Crystal record: Li2FeCoAs2 (P-4m2)

Li2FeCoAs2 was derived from Li2MnCoAs2 (P-4m2; itself made from NaFeAs by substitution) by replacing Mn by Fe.

How was it computed?
VASP relaxed the cell in PBE, with PBE PAW potentials (Li_sv, Fe, Co, As), a 520 eV cutoff, Gaussian smearing of 0.1 eV. A copy was also relaxed with the machine-learned potential PET-OMat-S.

Computing times, on virtual CPUs of a shared server
Method | k-points | One run
PBE (VASP) | 10×10×6 | 72 s on 1 CPU
r2SCAN (VASP) | 10×10×6 | 4.1 min on 1 CPU
PET-OMat-S | n/a | under 1 s on 1 CPU
One run is the wall time to compute the 6-atom cell from scratch, at fixed geometry with those k-points, plus any analysis of its bands, orbitals and charges, which differs between methods.

The density of states is a broadened average over interpolated bands, and can be 20% or more from the value at the Fermi level itself. The orbitals' densities at the program's own Fermi level add up to more than the PBE density of states. Two such values in three are over 10% too low, and some by half. The properties listed below are for a state with no moment on Co or Fe.

Where are the atoms?
The crystal is tetragonal (P-4m2). Its primitive cell in extended XYZ format, in Å:
6
Lattice="3.7911 0 0 0 0 -3.7911 0 6.0487 0" pbc="T T T"
Li 0 1.998 -1.896
Li 1.896 4.051 0
Fe 0 0 0
Co 1.896 0 -1.896
As 1.896 1.359 0
As 0 4.69 -1.896

What does the calculation predict?
Property | Method and value
Formation energy (eV/atom) | PBE gives −0.502, PET-OMat-S gives −0.481
Volume per atom (Å³) | PBE gives 14.49, PET-OMat-S gives 14.51
Bulk modulus (GPa) | PET-OMat-S gives 64
Density of states at E_F (states/eV per atom) | PBE gives 0.31

It has no band gap in PBE, and the states at the Fermi level are mainly Fe d and Co d. LDA in the program GPAW has no result, as it didn't converge within the allowed steps.

What is known of its stability?
At 0 K, PET-OMat-S finds no imaginary vibration in a supercell of 48 atoms.